Relaxed structures: V5Rh6Ni

A uniaxial stress strained V5Rh6Ni along [100]. Positive strain is tensile. Indices refer to the conventional cell of the ordered crystal (Immm). On the tetragonal axes of the simpler crystal in which V and Ni aren't told apart, [100] is of the type <110>. The atoms and the rest of the lattice relaxed, so that the only stress is the imposed one.

V5Rh6Ni (Immm), relaxed in r2SCAN:
{"group": "Immm", "cell": {"a": 3.856, "b": 7.158, "c": 11.442}, "sites": [["Ni", "2d", 0, 0.5, 0], ["Rh", "4h", 0, 0.2392, 0.5], ["Rh", "8l", 0, 0.2575, 0.1665], ["V", "2a", 0, 0, 0], ["V", "4i", 0, 0, 0.3293], ["V", "4j", 0, 0.5, 0.3482]]}

V5Rh6Ni (Immm), relaxed in PBEsol:
{"group": "Immm", "cell": {"a": 3.821, "b": 7.154, "c": 11.378}, "sites": [["Ni", "2d", 0, 0.5, 0], ["Rh", "4h", 0, 0.2418, 0.5], ["Rh", "8l", 0, 0.2559, 0.1665], ["V", "2a", 0, 0, 0], ["V", "4i", 0, 0, 0.3308], ["V", "4j", 0, 0.5, 0.3462]]}

V5Rh6Ni (Immm), relaxed in HSE06:
{"group": "Immm", "cell": {"a": 3.874, "b": 7.086, "c": 11.355}, "sites": [["Ni", "2d", 0, 0.5, 0], ["Rh", "4h", 0, 0.2334, 0.5], ["Rh", "8l", 0, 0.26, 0.1666], ["V", "2a", 0, 0, 0], ["V", "4i", 0, 0, 0.3248], ["V", "4j", 0, 0.5, 0.3533]]}

V5Rh6Ni (Immm), -1% uniaxial strain along [100], relaxed in r2SCAN:
{"group": "Immm", "cell": {"a": 3.817, "b": 7.181, "c": 11.494}, "sites": [["Ni", "2d", 0, 0.5, 0], ["Rh", "4h", 0, 0.2405, 0.5], ["Rh", "8l", 0, 0.257, 0.1664], ["V", "2a", 0, 0, 0], ["V", "4i", 0, 0, 0.3303], ["V", "4j", 0, 0.5, 0.3471]]}

V5Rh6Ni (Immm), -1% uniaxial strain along [100], relaxed in PBEsol:
{"group": "Immm", "cell": {"a": 3.783, "b": 7.178, "c": 11.429}, "sites": [["Ni", "2d", 0, 0.5, 0], ["Rh", "4h", 0, 0.2429, 0.5], ["Rh", "8l", 0, 0.2555, 0.1663], ["V", "2a", 0, 0, 0], ["V", "4i", 0, 0, 0.3316], ["V", "4j", 0, 0.5, 0.3454]]}

V5Rh6Ni (Immm), -1% uniaxial strain along [100], relaxed in HSE06:
{"group": "Immm", "cell": {"a": 3.835, "b": 7.111, "c": 11.398}, "sites": [["Ni", "2d", 0, 0.5, 0], ["Rh", "4h", 0, 0.235, 0.5], ["Rh", "8l", 0, 0.2599, 0.1664], ["V", "2a", 0, 0, 0], ["V", "4i", 0, 0, 0.3256], ["V", "4j", 0, 0.5, 0.3518]]}

V5Rh6Ni (Immm), -2% uniaxial strain along [100], relaxed in r2SCAN:
{"group": "Immm", "cell": {"a": 3.779, "b": 7.207, "c": 11.547}, "sites": [["Ni", "2d", 0, 0.5, 0], ["Rh", "4h", 0, 0.2419, 0.5], ["Rh", "8l", 0, 0.2566, 0.1662], ["V", "2a", 0, 0, 0], ["V", "4i", 0, 0, 0.3312], ["V", "4j", 0, 0.5, 0.3459]]}

V5Rh6Ni (Immm), -2% uniaxial strain along [100], relaxed in PBEsol:
{"group": "Immm", "cell": {"a": 3.744, "b": 7.203, "c": 11.481}, "sites": [["Ni", "2d", 0, 0.5, 0], ["Rh", "4h", 0, 0.244, 0.5], ["Rh", "8l", 0, 0.2551, 0.1662], ["V", "2a", 0, 0, 0], ["V", "4i", 0, 0, 0.3322], ["V", "4j", 0, 0.5, 0.3445]]}

V5Rh6Ni (Immm), -2% uniaxial strain along [100], relaxed in HSE06:
{"group": "Immm", "cell": {"a": 3.796, "b": 7.138, "c": 11.445}, "sites": [["Ni", "2d", 0, 0.5, 0], ["Rh", "4h", 0, 0.2367, 0.5], ["Rh", "8l", 0, 0.2598, 0.1662], ["V", "2a", 0, 0, 0], ["V", "4i", 0, 0, 0.3266], ["V", "4j", 0, 0.5, 0.3502]]}

V5Rh6Ni (Immm), -3% uniaxial strain along [100], relaxed in r2SCAN:
{"group": "Immm", "cell": {"a": 3.74, "b": 7.234, "c": 11.602}, "sites": [["Ni", "2d", 0, 0.5, 0], ["Rh", "4h", 0, 0.2432, 0.5], ["Rh", "8l", 0, 0.2562, 0.1661], ["V", "2a", 0, 0, 0], ["V", "4i", 0, 0, 0.332], ["V", "4j", 0, 0.5, 0.3448]]}

V5Rh6Ni (Immm), -3% uniaxial strain along [100], relaxed in PBEsol:
{"group": "Immm", "cell": {"a": 3.706, "b": 7.23, "c": 11.534}, "sites": [["Ni", "2d", 0, 0.5, 0], ["Rh", "4h", 0, 0.2451, 0.5], ["Rh", "8l", 0, 0.2548, 0.1661], ["V", "2a", 0, 0, 0], ["V", "4i", 0, 0, 0.3329], ["V", "4j", 0, 0.5, 0.3437]]}

V5Rh6Ni (Immm), -3% uniaxial strain along [100], relaxed in HSE06:
{"group": "Immm", "cell": {"a": 3.758, "b": 7.165, "c": 11.496}, "sites": [["Ni", "2d", 0, 0.5, 0], ["Rh", "4h", 0, 0.2386, 0.5], ["Rh", "8l", 0, 0.2597, 0.1661], ["V", "2a", 0, 0, 0], ["V", "4i", 0, 0, 0.3276], ["V", "4j", 0, 0.5, 0.3485]]}

V5Rh6Ni (Immm), -3% uniaxial strain along [100], other dimensions held, relaxed in r2SCAN:
{"group": "Immm", "cell": {"a": 3.74, "b": 7.159, "c": 11.442}, "sites": [["Ni", "2d", 0, 0.5, 0], ["Rh", "4h", 0, 0.2419, 0.5], ["Rh", "8l", 0, 0.2564, 0.1662], ["V", "2a", 0, 0, 0], ["V", "4i", 0, 0, 0.3313], ["V", "4j", 0, 0.5, 0.3453]]}

V5Rh6Ni (Immm), -3% uniaxial strain along [100], other dimensions held, relaxed in PBEsol:
{"group": "Immm", "cell": {"a": 3.706, "b": 7.154, "c": 11.378}, "sites": [["Ni", "2d", 0, 0.5, 0], ["Rh", "4h", 0, 0.2438, 0.5], ["Rh", "8l", 0, 0.2551, 0.1662], ["V", "2a", 0, 0, 0], ["V", "4i", 0, 0, 0.3322], ["V", "4j", 0, 0.5, 0.3441]]}

V5Rh6Ni (Immm), -3% uniaxial strain along [100], other dimensions held, relaxed in HSE06:
{"group": "Immm", "cell": {"a": 3.758, "b": 7.085, "c": 11.356}, "sites": [["Ni", "2d", 0, 0.5, 0], ["Rh", "4h", 0, 0.2373, 0.5], ["Rh", "8l", 0, 0.2595, 0.1662], ["V", "2a", 0, 0, 0], ["V", "4i", 0, 0, 0.3271], ["V", "4j", 0, 0.5, 0.3491]]}
